Crystal record: BaCaHf2O6 (I4mm)

This crystal was derived from BaTiO3 (P4mm) by replacing 50% of the Ba by Pb in an ordered pattern, then replacing Ti by Hf, then replacing Pb by Ca.

Method
r2SCAN: meta-GGA DFT (our DFT code), gave the structure
mBJ: DFT with a model potential (VASP), at the r2SCAN geometry
LDA: plane-wave DFT (our DFT code), relaxed for itself

Computing times, on virtual CPUs of a shared Intel Xeon (Granite Rapids) server
Method | k-points | One run
r2SCAN (our DFT code) | 6×6×6 | 50 s on 1 CPU
r2SCAN (VASP) | 6×6×6 | not given
LDA (our DFT code) | 6×6×6 | 36 s on 1 CPU
mBJ (VASP) | 6×6×6 | not given
One run is the wall time to compute the 10-atom cell from scratch, at fixed geometry with those k-points, plus any analysis of its bands, orbitals and charges, which differs between methods.

A machine-learned potential finds that this structure, once disturbed, distorts and gains at least 16 meV per atom.

Structure
The crystal is tetragonal (I4mm). Its primitive cell in POSCAR format:
BaCaHf2O6
1.0
-4.1261 4.1261 0
-4.1261 -4.1261 0
4.1261 0 4.1871
O Hf Ca Ba
6 2 1 1
Direct
0.2777 0.7777 0.0376
0.7599 0.2599 0.0376
0.7599 0.7777 0.0376
0.2777 0.2599 0.0376
0.2806 0.2806 0.5612
0.7806 0.7806 0.5612
0.0402 0.0402 0.0804
0.5402 0.5402 0.0804
0.3492 0.8492 0.6984
0.794 0.294 0.588

Ca has 4 O at 2.44 Å; Hf has 6 O at 2.01 to 2.17 Å.

Properties
Property | r2SCAN | mBJ | LDA
Band gap (eV) | 4.29 | 5.13 | 3.64
Formation energy (eV/atom) | −3.578 | n/a | −3.635
Volume per atom (Å³) | 14.26 | n/a | 13.73
Harmonic-mean electron mass (m_e) | 0.610 | 0.738 | 0.560
Highest TO phonon at Γ (cm⁻¹) | n/a | n/a | 853

In r2SCAN the gap is direct; the valence edge is mainly O p; the conduction edge is mainly Hf d.

Stability
At 0 K, LDA finds it unstable, with imaginary vibration at the zone centre (down to 141i cm⁻¹).